InBi2Te (P-1)

This crystal was derived from InSb2Se (P-1) by replacing Se by Te, then replacing Sb by Bi.

Method
We optimised the atoms and lattice with plane-wave PBEsol in our DFT code, keeping the symmetry. We then ran the hybrid HSE06 (our DFT code) and the hybrid HISS (our DFT code) on the result. For comparison we relaxed it with the machine-learned potential PET-OMat-S.

Computing times, on virtual CPUs of a shared AMD EPYC server
Method | k-points | One run
PBEsol (our DFT code) | 10×7×5 | 2.5 min on 2 CPUs
r2SCAN-L (VASP) | 10×7×5 | not given
HISS (our DFT code) | 10×7×5 | 2.1 min on 16 CPUs
HSE06 (our DFT code) | 10×7×5 | 1.8 min on 16 CPUs
PET-OMat-S | n/a | under 1 s on 1 CPU
One run is the wall time to compute the 8-atom cell from scratch, at fixed geometry with those k-points, plus any analysis of its bands, orbitals and charges, which differs between methods.

The relaxed crystal lies within 0.1 Å of the higher symmetry C2/m. In a test of crystals so near a higher symmetry, about one in twenty had stopped over 1 meV per atom short of its minimum. HSE06 tends to make a metal's bands too wide and its moments too large, so a GGA is often nearer to measurement. HISS tends to make a metal's bands too wide and its moments too large, so a GGA is often nearer to measurement. HISS is a doubly range-separated hybrid on PBE, with exact exchange only at middle range. The density of states is a broadened average over interpolated bands, and can be 20% or more from the value at the Fermi level itself.

Structure
The crystal is triclinic (P-1). Its primitive cell in POSCAR format:
InBi2Te
1.0
0.0115 -4.4192 -0.006
2.789 -2.2407 6.2526
-6.6876 -2.2334 5.9314
Te In Bi
2 2 4
Direct
0.3517 0.7133 0.0821
0.6483 0.2867 0.9179
0.1256 0.1187 0.134
0.8744 0.8813 0.866
0.8809 0.3784 0.3566
0.1191 0.6216 0.6434
0.3734 0.1694 0.5843
0.6266 0.8306 0.4157

Stability
At 0 K, PET-OMat-S finds no imaginary vibration in a supercell of 32 atoms.

Properties
Property | Method and value
Formation energy (eV/atom) | PBEsol gives −0.089, PET-OMat-S gives −0.102
Volume per atom (Å³) | PBEsol gives 32.25, PET-OMat-S gives 34.99
Bulk modulus (GPa) | PET-OMat-S gives 13
Density of states within 0.4 eV of E_F (states/eV per atom) | PBEsol gives 0.32, HSE06 gives 0.24, HISS gives 0.22

It has no band gap in PBEsol, and the states at the Fermi level are mainly Bi p and Te p. It has none in HISS or HSE06 either. r2SCAN in the program VASP has no result, as it relaxes the crystal to another structure.